Computed properties of AuBiO2 (P4mm)

This crystal was built from AgBiO2 (P4mm; itself made from SnO by substitution) by replacing Ag by Au.

We optimised the atoms and lattice with plane-wave PBE+D3(BJ), keeping the symmetry.

Computing times, on virtual CPUs of a shared Intel Xeon (Granite Rapids) server
Method | k-points | One run
PBE+D3(BJ) | 8×8×9 | 34 s on 1 CPU
r2SCAN | 8×8×9 | 20 s on 1 CPU
One run is the wall time to compute the 4-atom cell from scratch, at fixed geometry with those k-points, plus any analysis of its bands, orbitals and charges, which differs between methods.

A machine-learned potential finds that this structure, once disturbed, distorts and gains at least 170 meV per atom. The density of states is a broadened average over interpolated bands, and can be 20% or more from the value at the Fermi level itself.

The crystal is tetragonal (P4mm). Its primitive cell in extended XYZ format, in Å:
4
Lattice="4.0323 0 0 0 4.0323 0 0 0 3.8094" pbc="T T T"
O 2.016 0 3.802
O 0 2.016 3.802
Au 0 0 1.134
Bi 2.016 2.016 2.691

Method | Formation energy (eV/atom) | Volume per atom (Å³) | Density of states at E_F (states/eV per atom)
PBE+D3(BJ) | −0.345 | 15.48 | 0.13

It has no band gap in PBE+D3(BJ), and the states at the Fermi level are mainly O p and Au d.

At 0 K, PBE+D3(BJ) finds a vibration that is very soft or unstable.